Computed properties of Pb2Si4CGe5 (P3m1)

This crystal was modelled from Sn2Si4CGe5 (P3m1; itself made from SiGe by substitution) by replacing Sn by Pb.

How was it computed?
The DFT code relaxed the cell in PBE, with the DFT code's soft PAW datasets, plane waves to 420 eV, Gaussian smearing of 0.1 eV. A copy was also relaxed with the machine-learned potential PET-OMat-S.

Computing times, on virtual CPUs of a shared Intel Xeon (Granite Rapids) server
Method | k-points | One run
PBE | 9×9×2 | 3.4 min on 1 CPU
PET-OMat-S | n/a | under 1 s on 1 CPU
One run is the wall time to compute the 12-atom cell from scratch, at fixed geometry with those k-points, plus any analysis of its bands, orbitals and charges, which differs between methods.

A machine-learned potential finds that this structure, once disturbed, distorts and gains at least 75 meV per atom. The density of states is a broadened average over interpolated bands, and can be 20% or more from the value at the Fermi level itself. The formation energy's elemental references include diamond-cubic C.

Where are the atoms?
data_Pb2Si4CGe5
_symmetry_space_group_name_H-M 'P3m1'
_symmetry_Int_Tables_number 156
_cell_length_a 3.777
_cell_length_b 3.777
_cell_length_c 22.287
_cell_angle_alpha 90
_cell_angle_beta 90
_cell_angle_gamma 120
loop_
_atom_site_label
_atom_site_fract_x
_atom_site_fract_y
_atom_site_fract_z
C1 0.6667 0.3333 0.7124
Si1 0.3333 0.6667 0.1484
Si2 0 0 0.5391
Si3 0.3333 0.6667 0.6877
Si4 0.6667 0.3333 0.7977
Ge1 0.3333 0.6667 0.0392
Ge2 0.6667 0.3333 0.1889
Ge3 0 0 0.4293
Ge4 0.3333 0.6667 0.5794
Ge5 0 0 0.838
Pb1 0 0 0.9632
Pb2 0.6667 0.3333 0.3269

What does the calculation predict?
Method | Formation energy (eV/atom) | Volume per atom (Å³) | Bulk modulus (GPa) | Density of states within 0.4 eV of E_F (states/eV per atom)
PBE | 0.420 | 22.95 | n/a | 0.37
PET-OMat-S | 0.388 | 22.83 | 53 | n/a

It has no band gap in PBE. r2SCAN in a DFT program has no result, as it relaxes the crystal to another structure.

What is known of its stability?
At 0 K, PET-OMat-S finds it unstable, with imaginary vibration in a supercell of 48 atoms (down to 46i cm⁻¹). In PBE it is unstable against its elements.